Crystal record: TaRe2S3Se3 (Cm)

TaRe2S3Se3 was modelled from TaMo2S3Se3 (Cm; itself made from MoS2 by substitution) by replacing Mo by Re.

The geometry is from rev-vdW-DF2 (VASP, 500 eV cutoff) under symmetry constraints.

Computing times, on virtual CPUs of a shared Intel Xeon server
Method | k-points | One run
rev-vdW-DF2 (VASP) | 10×10×10 | 3.2 min on 12 CPUs
r2SCAN+D3(BJ) (VASP) | 10×10×10 | 7.1 min on 8 CPUs
One run is the wall time to compute the 9-atom cell from scratch, at fixed geometry with those k-points, plus any analysis of its bands, orbitals and charges, which differs between methods.

The formation energy's elemental references include the S8 molecule. The density of states is a broadened average over interpolated bands, and can be 20% or more from the value at the Fermi level itself.

The crystal is monoclinic (Cm). Its primitive cell in JSON:
{"lattice_angstrom": [[0.0, -3.2337, 0.0], [-6.4165, 1.6169, -0.0972], [-1.2621, 1.6169, -8.4644]], "species": ["S", "S", "S", "Se", "Se", "Se", "Re", "Re", "Ta"], "fractional": [[0.2215, 0.2516, 0.1914], [0.0056, 0.758, 0.2532], [0.5551, 0.252, 0.8583], [0.8897, 0.2565, 0.5229], [0.665, 0.7485, 0.5816], [0.322, 0.7201, 0.9239], [0.6622, 0.0048, 0.3195], [0.3409, 0.0004, 0.6813], [0.002, 0.0022, 0.0018]]}

Method | Formation energy (eV/atom) | Volume per atom (Å³) | Density of states at E_F (states/eV per atom)
rev-vdW-DF2 | −0.652 | 19.47 | 0.42

It has no band gap in rev-vdW-DF2, and the states at the Fermi level are mainly Re d.